Crystal record: NaLiNi2O4 (P-1)

This crystal was modelled from NaNiO2 (P21/c) by replacing 50% of the Na by Li in an ordered pattern.

Structure relaxed by r2SCAN in our DFT code. Relaxed separately: the hybrid HSE06 (our DFT code) and PBEsol (our DFT code).

Computing times, on virtual CPUs of a shared AMD EPYC server
Method | k-points | One run
r2SCAN (our DFT code) | 8×13×8 | 2.3 min on 2 CPUs
PBEsol (our DFT code) | 8×13×8 | 81 s on 2 CPUs
r2SCAN (our DFT code, second run) | 8×13×8 | 1.8 min on 2 CPUs
HSE06 (our DFT code) | 3×5×3 | 70 s on 1 CPU
PBEsol+DMFT (w2dynamics) | 12×8×8 | not given
One run is the wall time to compute the 8-atom cell from scratch, at fixed geometry with those k-points, plus any analysis of its bands, orbitals and charges, which differs between methods. Semilocal runs correct the energies, forces and stresses of HSE06 (our DFT code) for a coarse k-mesh, and a single run's time leaves them out. DMFT's k-points and times are for primitive cells, which can have fewer atoms, and one run covers its bands and all the iterations of its loop.

The HSE06 k-mesh is coarse, which can put its gap about 0.05 eV off. The density of states is a broadened average over interpolated bands, and can be 20% or more from the value at the Fermi level itself. Bulk NaLiNi2O4 was computed with parallel spins. At its relaxed geometry under PBEsol, the lower of two antiparallel starts ends within 15 meV per magnetic atom, so the true order is left open.

The crystal is triclinic, P-1 (No. 2), with a = 2.972 Å, b = 4.958 Å, c = 5.201 Å, α = 106.9°, β = 93.0°, γ = 90.0°. Its sites are O 2i (0.033, 0.764, 0.297), 2i (0.424, 0.252, 0.292); Li 1a (0, 0, 0); Na 1e (1/2, 1/2, 0); Ni 1g (0, 1/2, 1/2), 1f (1/2, 0, 1/2).

Property | Method and value
Band gap (eV) | r2SCAN gives 0.14, HSE06 gives 1.97, PBEsol gives 0.00
Formation energy (eV/atom) | r2SCAN gives −1.458, HSE06 gives −1.415, PBEsol gives −1.231
Spin moment per atom (μB) | r2SCAN gives 0.25, HSE06 gives 0.25, PBEsol gives 0.25
Volume per atom (Å³) | r2SCAN gives 9.15, HSE06 gives 9.14, PBEsol gives 9.14
Bulk modulus (GPa) | PBEsol gives 124
Density of states within 0.4 eV of E_F (states/eV per atom) | PBEsol gives 0.30

The r2SCAN gap is so narrow that the bands may be crossed or inverted. Dynamical mean-field theory (PBEsol+DMFT in w2dynamics; U = 8.9 eV and J = 0.93 eV on Ni d; a static U of 8 eV on O p) describes the paramagnet at 600 K. Such results depend on U and J, and some true Mott insulators stay metals. The paramagnet is a metal whose quasiparticles are damped, so its mass enhancement is rough. It has a mass enhancement of 3.6 and unscreened d moments of up to 1.0 μB.

At 0 K, r2SCAN finds no imaginary vibration at the zone centre. Local-orbital WC in the program SIESTA relaxes the crystal into a higher symmetry, or very nearly so. Its r2SCAN energy of mixing from NaNiO2 and LiNiO2 in the P21/c structure is +18 meV/atom.